Relaxed structures: AgSn2Sb

Films of AgSn2Sb with (11-20) faces were cut to different thicknesses. Each has the bulk's composition, and bare surfaces. Indices refer to the conventional cell of the ordered crystal (R-3m). The in-plane lattice was held at the bulk's, and all atoms relaxed.

The (11-20) surface of AgSn2Sb (R-3m), 4.2 Å film, relaxed in r2SCAN:
8
Lattice="7.1786 0.0504 0 -2.5488 6.8815 0 0 0 15.1105" pbc="T T F"
Sb 3.589 0.025 5.979
Ag -1.274 3.441 6.522
Sn 1.183 1.939 6.941
Sn 3.447 4.993 6.941
Sn 4.721 1.552 8.169
Sn -0.092 5.38 8.169
Ag 0 0 8.589
Sb 2.315 3.466 9.131

The (11-20) surface of AgSn2Sb (R-3m), 4.2 Å film, relaxed in PBEsol:
8
Lattice="7.0142 -0.0006 0 -2.5392 6.8553 0 0 0 15.1105" pbc="T T F"
Sb 3.507 0 5.941
Ag -1.27 3.428 6.549
Sn 1.162 1.941 6.93
Sn 3.313 4.914 6.93
Sn 4.583 1.486 8.18
Sn -0.108 5.368 8.18
Ag 0 0 8.562
Sb 2.238 3.427 9.169

The (11-20) surface of AgSn2Sb (R-3m), 6.3 Å film, relaxed in r2SCAN:
12
Lattice="7.1786 0.0504 0 -2.5488 6.8815 0 0 0 17.221" pbc="T T F"
Sb 3.589 0.025 6.45
Sn 0.98 1.685 6.726
Ag -1.274 3.441 6.678
Sn 3.649 5.247 6.726
Ag 0 0 8.61
Sn 4.742 1.65 8.61
Sb 2.315 3.466 8.61
Sn -0.112 5.282 8.61
Sn 0.98 1.685 10.495
Ag -1.274 3.441 10.543
Sn 3.649 5.247 10.495
Sb 3.589 0.025 10.771

The (11-20) surface of AgSn2Sb (R-3m), 6.3 Å film, relaxed in PBEsol:
12
Lattice="7.0142 -0.0006 0 -2.5392 6.8553 0 0 0 17.221" pbc="T T F"
Sb 3.507 0 6.453
Ag -1.27 3.428 6.616
Sn 0.924 1.652 6.684
Sn 3.551 5.203 6.684
Ag 0 0 8.61
Sn 4.673 1.639 8.61
Sb 2.238 3.427 8.61
Sn -0.198 5.215 8.61
Sn 0.924 1.652 10.537
Sn 3.551 5.203 10.537
Ag -1.27 3.428 10.605
Sb 3.507 0 10.768

The (11-20) surface of AgSn2Sb (R-3m), 8.4 Å film, relaxed in r2SCAN:
16
Lattice="7.1786 0.0504 0 -2.5488 6.8815 0 0 0 19.3315" pbc="T T F"
Sb 3.589 0.025 6.172
Ag -1.274 3.441 6.65
Sn 0.816 1.441 6.834
Sn 3.813 5.491 6.834
Sn 4.735 1.549 8.34
Sn -0.105 5.382 8.34
Sb 2.315 3.466 8.517
Ag 0 0 9.159
Ag -1.274 3.441 10.173
Sb 3.589 0.025 10.814
Sn 1.169 1.942 10.992
Sn 3.46 4.99 10.992
Sn 5.088 2.05 12.497
Sn -0.458 4.882 12.497
Ag 0 0 12.681
Sb 2.315 3.466 13.159

The (11-20) surface of AgSn2Sb (R-3m), 8.4 Å film, relaxed in PBEsol:
16
Lattice="7.0142 -0.0006 0 -2.5392 6.8553 0 0 0 19.3315" pbc="T T F"
Sb 3.507 0 6.156
Ag -1.27 3.428 6.698
Sn 0.76 1.403 6.857
Sn 3.715 5.452 6.857
Sn 4.632 1.478 8.354
Sn -0.157 5.377 8.354
Sb 2.238 3.427 8.526
Ag 0 0 9.22
Ag -1.27 3.428 10.111
Sb 3.507 0 10.806
Sn 1.112 1.949 10.978
Sn 3.363 4.906 10.978
Sn 4.985 2.024 12.474
Sn -0.51 4.831 12.474
Ag 0 0 12.633
Sb 2.238 3.427 13.175
